Relaxed structures: TaW7

The crystal structure of TaW7 was changed from Immm to C2/m or Cmmm. The composition was held, and the atoms and the lattice relaxed within each structure's symmetry.

TaW7 (Immm), relaxed in GAM (VASP):
{"group": "Immm", "cell": {"a": 3.184, "b": 4.505, "c": 18.017}, "sites": [["Ta", "2a", 0, 0, 0], ["W", "2c", 0, 0, 0.5], ["W", "4i", 0, 0, 0.2498], ["W", "4j", 0, 0.5, 0.1253], ["W", "4j", 0, 0.5, 0.373]]}

TaW7 (Immm), relaxed in rev-vdW-DF2 (CP2K):
{"group": "Immm", "cell": {"a": 3.18, "b": 4.501, "c": 18.007}, "sites": [["Ta", "2a", 0, 0, 0], ["W", "2c", 0, 0, 0.5], ["W", "4i", 0, 0, 0.2498], ["W", "4j", 0, 0.5, 0.1254], ["W", "4j", 0, 0.5, 0.3728]]}

TaW7 (C2/m), relaxed in r2SCAN (our DFT code):
{"group": "C2/m", "cell": {"a": 5.51, "b": 9.004, "c": 5.277, "beta": 99.98}, "sites": [["Ta", "2a", 0, 0, 0], ["W", "2b", 0, 0.5, 0], ["W", "4i", 0.25, 0, 0.5025], ["W", "8j", 0.126, 0.2517, 0.7492]]}

TaW7 (C2/m), relaxed in PBEsol (our DFT code):
{"group": "C2/m", "cell": {"a": 5.484, "b": 8.964, "c": 5.25, "beta": 100.0}, "sites": [["Ta", "2a", 0, 0, 0], ["W", "2b", 0, 0.5, 0], ["W", "4i", 0.25, 0.5, 0.4978], ["W", "8j", 0.1258, 0.2515, 0.7492]]}

TaW7 (C2/m), relaxed in GAM (VASP):
{"group": "C2/m", "cell": {"a": 5.512, "b": 9.011, "c": 5.282, "beta": 100.02}, "sites": [["Ta", "2a", 0, 0, 0], ["W", "2b", 0, 0.5, 0], ["W", "4i", 0.2496, 0.5, 0.4977], ["W", "8j", 0.1258, 0.2514, 0.7492]]}

TaW7 (C2/m), relaxed in HSE06 (our DFT code):
{"group": "C2/m", "cell": {"a": 5.489, "b": 9.001, "c": 5.272, "beta": 100.04}, "sites": [["Ta", "2a", 0, 0, 0], ["W", "2b", 0, 0.5, 0], ["W", "4i", 0.2499, 0.5, 0.4973], ["W", "8j", 0.1262, 0.2518, 0.7493]]}

TaW7 (Cmmm), relaxed in r2SCAN (our DFT code):
{"group": "Cmmm", "cell": {"a": 6.366, "b": 8.999, "c": 4.498}, "sites": [["Ta", "2a", 0, 0, 0], ["W", "2b", 0, 0.5, 0], ["W", "4e", 0.25, 0.25, 0], ["W", "4h", 0.2475, 0.5, 0.5], ["W", "4j", 0, 0.2494, 0.5]]}

TaW7 (Cmmm), relaxed in PBEsol (our DFT code):
{"group": "Cmmm", "cell": {"a": 6.335, "b": 8.961, "c": 4.475}, "sites": [["Ta", "2a", 0, 0, 0], ["W", "2b", 0, 0.5, 0], ["W", "4e", 0.25, 0.25, 0], ["W", "4h", 0.2478, 0.5, 0.5], ["W", "4j", 0, 0.2496, 0.5]]}

TaW7 (Cmmm), relaxed in GAM (VASP):
{"group": "Cmmm", "cell": {"a": 6.371, "b": 9.007, "c": 4.502}, "sites": [["Ta", "2a", 0, 0, 0], ["W", "2b", 0, 0.5, 0], ["W", "4e", 0.25, 0.25, 0], ["W", "4h", 0.2477, 0.5, 0.5], ["W", "4j", 0, 0.2496, 0.5]]}

TaW7 (Cmmm), relaxed in HSE06 (our DFT code):
{"group": "Cmmm", "cell": {"a": 6.354, "b": 8.97, "c": 4.499}, "sites": [["Ta", "2a", 0, 0, 0], ["W", "2b", 0, 0.5, 0], ["W", "4e", 0.25, 0.25, 0], ["W", "4h", 0.2476, 0.5, 0.5], ["W", "4j", 0, 0.2493, 0.5]]}

TaW7 (Cmmm), relaxed in rev-vdW-DF2 (CP2K):
{"group": "Cmmm", "cell": {"a": 6.364, "b": 8.999, "c": 4.497}, "sites": [["Ta", "2a", 0, 0, 0], ["W", "2b", 0, 0.5, 0], ["W", "4e", 0.25, 0.25, 0], ["W", "4h", 0.2477, 0.5, 0.5], ["W", "4j", 0, 0.2495, 0.5]]}
